Relaxed structures: CsSrCO3F

In CsSrCO3F, every Sr atom was replaced by Ba or Pb. Each began in the structure of CsSrCO3F, and the atoms and the lattice relaxed within its symmetry.

CsSrCO3F (P-6m2), relaxed in PBEsol (VASP):
{"group": "P-6m2", "cell": {"a": 5.343, "c": 4.9}, "sites": [["C", "1f", "2/3", "1/3", 0.5], ["Cs", "1a", 0, 0, 0], ["F", "1c", "1/3", "2/3", 0], ["O", "3k", 0.3864, 0.1932, 0.5], ["Sr", "1d", "1/3", "2/3", 0.5]]}

CsSrCO3F (P-6m2), relaxed in vdW-DF2 (VASP):
{"group": "P-6m2", "cell": {"a": 5.478, "c": 5.017}, "sites": [["C", "1f", "2/3", "1/3", 0.5], ["Cs", "1a", 0, 0, 0], ["F", "1c", "1/3", "2/3", 0], ["O", "3k", 0.3906, 0.1953, 0.5], ["Sr", "1d", "1/3", "2/3", 0.5]]}

CsBaCO3F (P-6m2), relaxed in HSE06 (VASP) (doubtful: two programs disagree under PBEsol):
{"group": "P-6m2", "cell": {"a": 5.599, "c": 5.155}, "sites": [["Ba", "1d", "1/3", "2/3", 0.5], ["C", "1f", "2/3", "1/3", 0.5], ["Cs", "1a", 0, 0, 0], ["F", "1c", "1/3", "2/3", 0], ["O", "3k", 0.4007, 0.2003, 0.5]]}

CsBaCO3F (P-6m2), relaxed in vdW-DF2 (VASP):
{"group": "P-6m2", "cell": {"a": 5.69, "c": 5.22}, "sites": [["Ba", "1d", "1/3", "2/3", 0.5], ["C", "1f", "2/3", "1/3", 0.5], ["Cs", "1a", 0, 0, 0], ["F", "1c", "1/3", "2/3", 0], ["O", "3k", 0.4001, 0.2001, 0.5]]}

CsPbCO3F (P-6m2), relaxed in vdW-DF2 (VASP):
{"group": "P-6m2", "cell": {"a": 5.556, "c": 5.071}, "sites": [["C", "1f", "2/3", "1/3", 0.5], ["Cs", "1a", 0, 0, 0], ["F", "1c", "1/3", "2/3", 0], ["O", "3k", 0.3944, 0.1972, 0.5], ["Pb", "1d", "1/3", "2/3", 0.5]]}

CsBaCO3F (P-6m2), held on the lattice of CsSrCO3F, relaxed in HSE06 (VASP):
{"group": "P-6m2", "cell": {"a": 5.397, "c": 4.955}, "sites": [["Ba", "1d", "1/3", "2/3", 0.5], ["C", "1f", "2/3", "1/3", 0.5], ["Cs", "1a", 0, 0, 0], ["F", "1c", "1/3", "2/3", 0], ["O", "3k", 0.3917, 0.1959, 0.5]]}

CsBaCO3F (P-6m2), held on the lattice of CsSrCO3F, relaxed in PBEsol (VASP):
{"group": "P-6m2", "cell": {"a": 5.343, "c": 4.9}, "sites": [["Ba", "1d", "1/3", "2/3", 0.5], ["C", "1f", "2/3", "1/3", 0.5], ["Cs", "1a", 0, 0, 0], ["F", "1c", "1/3", "2/3", 0], ["O", "3k", 0.3868, 0.1934, 0.5]]}

CsBaCO3F (P-6m2), held on the lattice of CsSrCO3F, relaxed in r2SCAN (VASP):
{"group": "P-6m2", "cell": {"a": 5.371, "c": 4.947}, "sites": [["Ba", "1d", "1/3", "2/3", 0.5], ["C", "1f", "2/3", "1/3", 0.5], ["Cs", "1a", 0, 0, 0], ["F", "1c", "1/3", "2/3", 0], ["O", "3k", 0.389, 0.1945, 0.5]]}

CsBaCO3F (P-6m2), held on the lattice of CsSrCO3F, relaxed in vdW-DF2 (VASP):
{"group": "P-6m2", "cell": {"a": 5.478, "c": 5.017}, "sites": [["Ba", "1d", "1/3", "2/3", 0.5], ["C", "1f", "2/3", "1/3", 0.5], ["Cs", "1a", 0, 0, 0], ["F", "1c", "1/3", "2/3", 0], ["O", "3k", 0.3911, 0.1955, 0.5]]}
